Computed properties of SbGa2NP2 (I-4m2)

SbGa2NP2 was built from InGa2NP2 (I-4m2; itself made from GaP by substitution) by replacing In by Sb.

Method
Structure relaxed by PBEsol in the program VASP. Relaxed separately: the machine-learned potential PET-OMAD-S.

Computing times, on virtual CPUs of a shared Intel Xeon server
Method | k-points | One run
PBEsol (VASP) | 11×11×11 | 2.4 min on 1 CPU
PET-OMAD-S | n/a | under 1 s on 1 CPU
One run is the wall time to compute the 6-atom cell from scratch, at fixed geometry with those k-points, plus any analysis of its bands, orbitals and charges, which differs between methods.

A machine-learned potential finds that this structure, once disturbed, distorts and gains at least 98 meV per atom. The formation energy's elemental references include orthorhombic P. The density of states is a broadened average over interpolated bands, and can be 20% or more from the value at the Fermi level itself.

Properties
Property | PBEsol | PET-OMAD-S
Formation energy (eV/atom) | 0.106 | 0.096
Volume per atom (Å³) | 19.05 | 18.79
Density of states at E_F (states/eV per atom) | 0.41 | n/a
Highest phonon at Γ (cm⁻¹) | 445 | 457

It has no band gap in PBEsol.

Stability
At 0 K, PBEsol finds it unstable against strain. In PBEsol it is unstable against its elements.

Structure
The crystal is tetragonal (I-4m2). Its primitive cell in fractional coordinates:
a, b, c = 3.665, 3.665, 8.894 Å; α, β, γ = 101.89°, 78.11°, 90°
N 0.75 0.75 0.5
P 0.3887 0.1113 0.2225
P 0.1113 0.3887 0.7775
Ga 0.6963 0.3037 0.6073
Ga 0.3037 0.6963 0.3927
Sb 0 0 0